Relaxed structures: K2TeO3

Biaxial strain was applied to K2TeO3 in the (0001) plane. Positive strain is tensile. The atoms and the rest of the lattice relaxed, so that the only stress is the imposed one.

K2TeO3 (P-3), relaxed in PBEsol (VASP):
{"group": "P-3", "cell": {"a": 6.283, "c": 6.976}, "sites": [["K", "1a", 0, 0, 0], ["K", "1b", 0, 0, 0.5], ["K", "2d", "1/3", "2/3", 0.6195], ["O", "6g", 0.0992, 0.7207, 0.2607], ["Te", "2d", "1/3", "2/3", 0.1368]]}

K2TeO3 (P-3), -1.5% biaxial strain in the (0001) plane, relaxed in PBEsol (VASP):
{"group": "P-3", "cell": {"a": 6.189, "c": 7.033}, "sites": [["K", "1a", 0, 0, 0], ["K", "1b", 0, 0, 0.5], ["K", "2d", "1/3", "2/3", 0.6176], ["O", "6g", 0.0961, 0.7209, 0.2599], ["Te", "2d", "1/3", "2/3", 0.1364]]}

K2TeO3 (P-3), -3% biaxial strain in the (0001) plane, relaxed in PBEsol (VASP):
{"group": "P-3", "cell": {"a": 6.095, "c": 7.109}, "sites": [["K", "1a", 0, 0, 0], ["K", "1b", 0, 0, 0.5], ["K", "2d", "1/3", "2/3", 0.6153], ["O", "6g", 0.0934, 0.7217, 0.2595], ["Te", "2d", "1/3", "2/3", 0.1366]]}

K2TeO3 (P-3), -4.5% biaxial strain in the (0001) plane, relaxed in PBEsol (VASP):
{"group": "P-3", "cell": {"a": 6.001, "c": 7.202}, "sites": [["K", "1a", 0, 0, 0], ["K", "1b", 0, 0, 0.5], ["K", "2d", "1/3", "2/3", 0.6126], ["O", "6g", 0.0907, 0.7228, 0.2595], ["Te", "2d", "1/3", "2/3", 0.1375]]}

K2TeO3 (P-3), -4.5% biaxial strain in the (0001) plane, other dimensions held, relaxed in PBEsol (VASP):
{"group": "P-3", "cell": {"a": 6.001, "c": 6.976}, "sites": [["K", "1a", 0, 0, 0], ["K", "1b", 0, 0, 0.5], ["K", "2d", "1/3", "2/3", 0.6093], ["O", "6g", 0.0885, 0.7181, 0.2558], ["Te", "2d", "1/3", "2/3", 0.1283]]}
